Relaxed structures: Sr2GeO4

One point defect at a time was put into Sr2GeO4: Sr vacancy; Ge interstitial; H interstitial. The perfect cell has 35 atoms. Its lattice was held, and the atoms relaxed.

Sr2GeO4 (I4/mmm), relaxed in PBEsol:
{"group": "I4/mmm", "cell": {"a": 3.833, "c": 12.263}, "sites": [["Ge", "2a", 0, 0, 0], ["O", "4c", 0, 0.5, 0], ["O", "4e", 0, 0, 0.155], ["Sr", "4e", 0, 0, 0.3557]]}

A neutral Sr vacancy in Sr2GeO4 (I4/mmm), 35-atom cell, spin-polarized, relaxed in PBEsol:
{"group": "I4", "cell": {"a": 8.571, "c": 12.263}, "sites": [["Ge", "2a", 0, 0, 0.7945], ["Ge", "8c", 0.0977, 0.2959, 0.298], ["O", "2a", 0, 0, 0.642], ["O", "2a", 0, 0, 0.9453], ["O", "4b", 0, 0.5, 0.3061], ["O", "8c", 0.0983, 0.7992, 0.7983], ["O", "8c", 0.1019, 0.3181, 0.147], ["O", "8c", 0.1027, 0.3001, 0.4536], ["O", "8c", 0.104, 0.7937, 0.3035], ["Sr", "2a", 0, 0, 0.4378], ["Sr", "8c", 0.0962, 0.2938, 0.9469], ["Sr", "8c", 0.1054, 0.3021, 0.6557]]}

A neutral Ge interstitial in Sr2GeO4 (I4/mmm), 35-atom cell, relaxed in PBEsol:
36
Lattice="-3.8332 -7.6664 0 7.6664 -3.8332 0 -1.9166 5.7498 6.1313" pbc="T T T"
O 3.824 -9.539 0.018
Ge 3.753 -7.638 0.046
O 1.931 -3.761 0.017
O 1.88 -7.644 0.334
Sr -1.986 -5.596 1.7
Sr -1.905 -1.899 1.692
Sr 1.741 -1.901 1.722
Sr 2.153 -5.416 1.799
O 3.95 -3.857 1.809
O -0.028 -3.765 1.844
Sr 5.874 -2.147 1.787
O 0.041 -0.011 1.837
O 3.969 -7.604 1.92
Ge 0.335 -7.428 1.85
O 3.795 -1.298 2.639
O -1.85 -1.837 4.053
O 1.883 1.843 4.143
O 1.877 -5.602 4.165
Sr 3.772 -3.545 4.24
O -1.749 1.927 4.206
Sr -3.956 -3.866 4.273
Sr -0.015 -3.847 4.296
O 1.628 -1.942 4.308
Sr 0.014 0.028 4.358
Sr 3.77 0.049 4.554
Ge -2.113 -1.924 5.802
O -1.959 -3.847 5.89
Ge 1.898 -5.688 6.028
O -3.94 -1.885 5.953
O 3.795 -1.866 6.045
O -1.97 0.095 6.039
Ge 1.903 1.98 6.04
O -1.954 3.869 6.047
O 1.879 0.03 6.108
Ge -1.909 1.933 6.068
O 3.833 1.973 6.076

A neutral H interstitial in Sr2GeO4 (I4/mmm), 35-atom cell, relaxed in PBEsol:
36
Lattice="-3.8332 -7.6664 0 7.6664 -3.8332 0 -1.9166 5.7498 6.1313" pbc="T T T"
O 3.837 -9.672 0.127
H 0.007 0.761 1.603
Sr 1.94 -5.758 1.678
Sr -1.777 -5.711 1.74
Sr -1.917 -1.915 1.714
Sr 1.892 -1.938 1.712
Sr 5.615 -1.875 1.738
O -0.037 -7.699 1.88
O 3.848 -7.669 1.899
O -0.004 -3.815 1.871
O 3.846 -3.836 1.873
O 0.018 -0.069 2.129
O 1.902 -5.715 4.01
O -1.927 1.885 4.149
O 1.915 -2.016 4.19
O -1.904 -1.933 4.15
O 1.928 1.896 4.155
Sr -3.785 -3.91 4.283
Sr -0.015 -3.804 4.31
Sr 3.867 -3.831 4.3
Sr 3.761 -0.065 4.305
Sr 0.001 -0.03 4.452
Ge 1.914 -5.807 5.807
O -1.926 3.822 6.039
O -1.93 -3.853 6.072
O -0.009 -1.959 6.114
Ge 1.925 -1.966 6.127
O -3.855 -1.942 6.065
Ge -1.937 -1.943 6.068
O 3.836 -1.948 6.085
O -1.914 -0.015 6.1
O 1.932 -0.033 6.087
Ge -1.918 1.907 6.065
O 0.006 1.909 6.088
Ge 1.93 1.901 6.08
O 3.853 1.901 6.086
